Relaxed structures: InSb

The amount of Pd in InSb was varied, by putting it in place of one In atom in cells of 36, 16 and 8 atoms. In each cell the atoms and the lattice relaxed.

InSb (P63mc), relaxed in vdW-DF2 (VASP):
{"group": "P6_3mc", "cell": {"a": 4.822, "c": 7.961}, "sites": [["In", "2b", "1/3", "2/3", 0.0001], ["Sb", "2b", "1/3", "2/3", 0.3736]]}

Pd substituting for In in InSb (P63mc), 5.56% Pd, relaxed in r2SCAN (VASP):
{"group": "R3m", "cell": {"a": 13.747, "c": 22.862}, "sites": [["In", "3a", 0, 0, 0.2239], ["In", "3a", 0, 0, 0.5544], ["In", "9b", 0.216, 0.108, 0.0562], ["In", "9b", 0.2213, 0.1106, 0.7234], ["In", "9b", 0.2216, 0.4432, 0.0552], ["In", "18c", 0.0052, 0.3373, 0.5557], ["Pd", "3a", 0, 0, 0.8901], ["Sb", "3a", 0, 0, 0.0049], ["Sb", "3a", 0, 0, 0.3474], ["Sb", "3a", 0, 0, 0.6785], ["Sb", "9b", 0.2028, 0.1014, 0.8477], ["Sb", "9b", 0.2217, 0.4435, 0.1797], ["Sb", "9b", 0.2221, 0.4443, 0.8472], ["Sb", "18c", 0.0017, 0.3337, 0.6801]]}

Pd substituting for In in InSb (P63mc), 5.56% Pd, relaxed in PBEsol (VASP):
{"group": "R3m", "cell": {"a": 13.658, "c": 22.723}, "sites": [["In", "3a", 0, 0, 0.2243], ["In", "3a", 0, 0, 0.5544], ["In", "9b", 0.2153, 0.1077, 0.0566], ["In", "9b", 0.2214, 0.4428, 0.0551], ["In", "9b", 0.2216, 0.1108, 0.7235], ["In", "18c", 0.0057, 0.3373, 0.5555], ["Pd", "3a", 0, 0, 0.8902], ["Sb", "3a", 0, 0, 0.0043], ["Sb", "3a", 0, 0, 0.3478], ["Sb", "3a", 0, 0, 0.6786], ["Sb", "9b", 0.2018, 0.1009, 0.8477], ["Sb", "9b", 0.2217, 0.4434, 0.1796], ["Sb", "9b", 0.2221, 0.4441, 0.8475], ["Sb", "18c", 0.0021, 0.3338, 0.68]]}

Pd substituting for In in InSb (P63mc), 5.56% Pd, relaxed in vdW-DF2 (VASP):
{"group": "R3m", "cell": {"a": 14.372, "c": 23.896}, "sites": [["In", "3a", 0, 0, 0.224], ["In", "3a", 0, 0, 0.5547], ["In", "9b", 0.2157, 0.1078, 0.0552], ["In", "9b", 0.2207, 0.1104, 0.724], ["In", "9b", 0.2217, 0.4434, 0.0553], ["In", "18c", 0.0034, 0.3366, 0.5559], ["Pd", "3a", 0, 0, 0.8881], ["Sb", "3a", 0, 0, 0.0025], ["Sb", "3a", 0, 0, 0.3474], ["Sb", "3a", 0, 0, 0.679], ["Sb", "9b", 0.2038, 0.1019, 0.8487], ["Sb", "9b", 0.2217, 0.1108, 0.18], ["Sb", "9b", 0.2221, 0.4443, 0.1797], ["Sb", "18c", 0.0011, 0.3336, 0.6804]]}

Pd substituting for In in InSb (P63mc), 12.5% Pd, relaxed in r2SCAN (VASP):
16
Lattice="-4.5816 -0.0021 -7.5292 4.5816 -0.0021 -7.5292 4.5816 -7.8973 -0.0022" pbc="T T T"
Sb 4.582 -5.286 -12.455
Sb 2.279 -1.315 -12.238
In 2.32 -6.554 -11.268
In 0 -2.653 -11.238
Sb 4.582 -2.633 -8.501
Sb 2.144 -6.476 -8.419
Sb 7.019 -6.476 -8.419
Sb 0 -2.827 -8.387
In 4.582 -5.288 -7.55
In -2.271 -1.303 -7.553
In 2.271 -1.303 -7.553
Pd 0 -5.289 -7.535
Sb 4.582 -5.277 -4.725
Sb 2.303 -1.313 -4.709
In 0 -2.668 -3.804
In 2.262 -6.551 -3.739

Pd substituting for In in InSb (P63mc), 12.5% Pd, relaxed in PBEsol (VASP):
16
Lattice="-4.5555 0.0008 -7.4734 4.5555 0.0008 -7.4734 4.5555 -7.8509 0.0009" pbc="T T T"
Sb 4.556 -5.248 -12.371
Sb 2.267 -1.299 -12.149
In 2.311 -6.506 -11.176
In 0 -2.629 -11.156
Sb 4.556 -2.619 -8.43
Sb 2.117 -6.432 -8.345
Sb 6.994 -6.432 -8.345
Sb 0 -2.82 -8.321
Pd 0 -5.252 -7.476
In 4.556 -5.268 -7.5
In -2.251 -1.292 -7.505
In 2.251 -1.292 -7.505
Sb 4.556 -5.245 -4.688
Sb 2.289 -1.3 -4.676
In 0 -2.65 -3.772
In 2.245 -6.507 -3.703

Pd substituting for In in InSb (P63mc), 12.5% Pd, relaxed in vdW-DF2 (VASP):
16
Lattice="-4.7741 -0.0075 -7.8854 4.7741 -0.0075 -7.8854 4.7741 -8.251 -0.0078" pbc="T T T"
Sb 4.774 -5.52 -13.064
Sb 2.372 -1.38 -12.814
In 2.417 -6.851 -11.808
In 0 -2.788 -11.772
Sb 4.774 -2.762 -8.907
Sb 2.217 -6.774 -8.823
Sb 7.331 -6.774 -8.823
Sb 0 -2.97 -8.786
Pd 0 -5.526 -7.894
In 4.774 -5.528 -7.913
In -2.372 -1.374 -7.899
In 2.372 -1.374 -7.899
Sb 4.774 -5.514 -4.959
Sb 2.402 -1.372 -4.929
In 0 -2.786 -3.982
In 2.357 -6.843 -3.923

Pd substituting for In in InSb (P63mc), 25% Pd, relaxed in r2SCAN (VASP):
8
Lattice="4.5724 0 0 -2.2862 3.9598 0 0 0 14.4337" pbc="T T T"
Sb 0 2.64 2.345
In 2.286 1.32 3.39
Sb 2.286 1.32 6.224
In 0 2.64 7.231
Sb 0 2.64 10.071
In 2.286 1.32 11.098
Sb 2.286 1.32 13.958
Pd 0 2.64 14.204

Pd substituting for In in InSb (P63mc), 25% Pd, relaxed in PBEsol (VASP):
8
Lattice="4.5494 0 0 -2.2747 3.9399 0 0 0 14.256" pbc="T T T"
Sb 0 2.627 2.269
In 2.275 1.313 3.327
Sb 2.275 1.313 6.147
In 0 2.627 7.149
Sb 0 2.627 9.977
In 2.275 1.313 11
Sb 2.275 1.313 13.842
Pd 0 2.627 13.967

Pd substituting for In in InSb (P63mc), 25% Pd, relaxed in vdW-DF2 (VASP):
8
Lattice="4.7679 0 0 -2.384 4.1292 0 0 0 15.1539" pbc="T T T"
Sb 0 2.753 2.492
In 2.384 1.376 3.569
Sb 2.384 1.376 6.534
In 0 2.753 7.589
Sb 0 2.753 10.553
In 2.384 1.376 11.625
Sb 2.384 1.376 14.615
Pd 0 2.753 14.964
